Relaxed structures: La2Ni2In

Films of La2Ni2In with (100) faces were cut to different thicknesses. Each has the bulk's composition, and bare surfaces. Indices refer to the conventional cell of the ordered crystal (P4/mbm). The in-plane lattice was held at the bulk's, and all atoms relaxed.

The (100) surface of La2Ni2In (P4/mbm), 3.8 Å film, relaxed in PBEsol:
5
Lattice="7.5083 0 0 0 3.8244 0 0 0 15.627" pbc="T T F"
La 4.758 1.912 6.322
Ni 2.56 0 7.629
In 0 0 7.814
Ni 4.948 0 7.998
La 2.75 1.912 9.305

The (100) surface of La2Ni2In (P4/mbm), 7.5 Å film, relaxed in PBEsol:
10
Lattice="7.5083 0 0 0 3.8244 0 0 0 19.3809" pbc="T T F"
La 4.723 1.912 6.453
Ni 2.761 0 7.393
In 0.103 0 7.585
Ni 5.024 0 8.269
La 2.405 1.912 9.264
La 6.159 1.912 10.117
Ni 1.27 0 11.111
In 3.857 0 11.795
Ni 6.516 0 11.988
La 0.969 1.912 12.928

The (100) surface of La2Ni2In (P4/mbm), 11.3 Å film, relaxed in PBEsol:
15
Lattice="7.5083 0 0 0 3.8244 0 0 0 23.1348" pbc="T T F"
La 4.841 1.912 6.521
Ni 2.739 0 7.208
In 0.022 0 7.733
Ni 4.836 0 8.445
La 2.4 1.912 9.158
La 6.21 1.912 10.218
Ni 0.92 0 10.688
In 3.754 0 11.567
Ni 6.589 0 12.446
La 1.299 1.912 12.917
La 5.108 1.912 13.977
Ni 2.672 0 14.69
In 7.486 0 15.402
Ni 4.769 0 15.927
La 2.667 1.912 16.614

The (100) surface of La2Ni2In (P4/mbm), 15.0 Å film, relaxed in PBEsol:
20
Lattice="7.5083 0 0 0 3.8244 0 0 0 26.8888" pbc="T T F"
La 4.866 1.912 6.519
Ni 2.758 0 7.22
In 0.045 0 7.767
Ni 4.878 0 8.425
La 2.435 1.912 9.155
La 6.198 1.912 10.231
Ni 0.906 0 10.65
In 3.766 0 11.611
Ni 6.606 0 12.454
La 1.328 1.912 12.887
La 5.082 1.912 14.001
Ni 2.852 0 14.435
In 0.012 0 15.278
Ni 4.66 0 16.239
La 2.444 1.912 16.658
La 6.189 1.912 17.734
Ni 1.124 0 18.464
In 3.799 0 19.122
Ni 6.512 0 19.669
La 1.112 1.912 20.37

The (100) surface of La2Ni2In (P4/mbm), 15.0 Å film, relaxed in r2SCAN:
20
Lattice="7.6302 0 0 0 3.873 0 0 0 26.8888" pbc="T T F"
La 4.95 1.936 6.342
Ni 2.799 0 7.176
In 0.064 0 7.689
Ni 5.009 0 8.167
La 2.496 1.936 9.096
La 6.265 1.936 10.162
Ni 0.856 0 10.59
In 3.815 0 11.631
Ni 6.735 0 12.419
La 1.346 1.936 12.871
La 5.161 1.936 14.018
Ni 2.92 0 14.469
In 0 0 15.258
Ni 4.671 0 16.299
La 2.45 1.936 16.727
La 6.311 1.936 17.793
Ni 1.194 0 18.722
In 3.879 0 19.2
Ni 6.615 0 19.712
La 1.135 1.936 20.547
